Relaxed structures: Sr2RhPtN

The amount of O in Sr2RhPtN was varied, by putting it in place of one N atom in cells of 30 and 20 atoms. In each cell the atoms and the lattice relaxed.

O substituting for N in Sr2RhPtN (P4/mmm), 16.7% O, relaxed in r2SCAN:
{"group": "I4/mmm", "cell": {"a": 7.523, "c": 22.521}, "sites": [["N", "2a", 0, 0, 0], ["N", "4e", 0, 0, 0.1662], ["N", "4e", 0, 0, 0.3308], ["O", "2b", 0, 0, 0.5], ["Pt", "4d", 0, 0.5, 0.25], ["Pt", "8g", 0, 0.5, 0.0821], ["Rh", "4e", 0, 0, 0.0823], ["Rh", "4e", 0, 0, 0.2495], ["Rh", "4e", 0, 0, 0.4116], ["Sr", "8h", 0.2465, 0.2465, 0.5], ["Sr", "16m", 0.2487, 0.2487, 0.1667]]}

O substituting for N in Sr2RhPtN (P4/mmm), 16.7% O, relaxed in PBEsol:
{"group": "I4/mmm", "cell": {"a": 7.431, "c": 22.359}, "sites": [["N", "2a", 0, 0, 0], ["N", "4e", 0, 0, 0.1663], ["N", "4e", 0, 0, 0.3313], ["O", "2b", 0, 0, 0.5], ["Pt", "4d", 0, 0.5, 0.25], ["Pt", "8g", 0, 0.5, 0.0821], ["Rh", "4e", 0, 0, 0.0825], ["Rh", "4e", 0, 0, 0.2496], ["Rh", "4e", 0, 0, 0.4123], ["Sr", "8h", 0.247, 0.247, 0.5], ["Sr", "16m", 0.2488, 0.2488, 0.1667]]}

O substituting for N in Sr2RhPtN (P4/mmm), 16.7% O, relaxed in HSE06:
{"group": "I4/mmm", "cell": {"a": 7.56, "c": 22.391}, "sites": [["N", "2a", 0, 0, 0], ["N", "4e", 0, 0, 0.1663], ["N", "4e", 0, 0, 0.3303], ["O", "2b", 0, 0, 0.5], ["Pt", "4d", 0, 0.5, 0.25], ["Pt", "8g", 0, 0.5, 0.082], ["Rh", "4e", 0, 0, 0.0818], ["Rh", "4e", 0, 0, 0.2497], ["Rh", "4e", 0, 0, 0.4109], ["Sr", "8h", 0.2457, 0.2457, 0.5], ["Sr", "16m", 0.2483, 0.2483, 0.1666]]}

O substituting for N in Sr2RhPtN (P4/mmm), 25% O, relaxed in r2SCAN:
{"group": "I4/mmm", "cell": {"a": 7.509, "c": 15.045}, "sites": [["N", "2b", 0, 0, 0.5], ["N", "4e", 0, 0, 0.2531], ["O", "2a", 0, 0, 0], ["Pt", "8g", 0, 0.5, 0.1233], ["Rh", "4e", 0, 0, 0.1318], ["Rh", "4e", 0, 0, 0.3754], ["Sr", "8f", 0.25, 0.25, 0.25], ["Sr", "8h", 0.2471, 0.2471, 0]]}

O substituting for N in Sr2RhPtN (P4/mmm), 25% O, relaxed in PBEsol:
{"group": "I4/mmm", "cell": {"a": 7.419, "c": 14.93}, "sites": [["N", "2b", 0, 0, 0.5], ["N", "4e", 0, 0, 0.2525], ["O", "2a", 0, 0, 0], ["Pt", "8g", 0, 0.5, 0.1233], ["Rh", "4e", 0, 0, 0.1309], ["Rh", "4e", 0, 0, 0.3753], ["Sr", "8f", 0.25, 0.25, 0.25], ["Sr", "8h", 0.2475, 0.2475, 0]]}

O substituting for N in Sr2RhPtN (P4/mmm), 25% O, relaxed in HSE06:
{"group": "I4/mmm", "cell": {"a": 7.549, "c": 14.957}, "sites": [["N", "2b", 0, 0, 0.5], ["N", "4e", 0, 0, 0.2536], ["O", "2a", 0, 0, 0], ["Pt", "8g", 0, 0.5, 0.1234], ["Rh", "4e", 0, 0, 0.1328], ["Rh", "4e", 0, 0, 0.375], ["Sr", "8f", 0.25, 0.25, 0.25], ["Sr", "8h", 0.2467, 0.2467, 0]]}
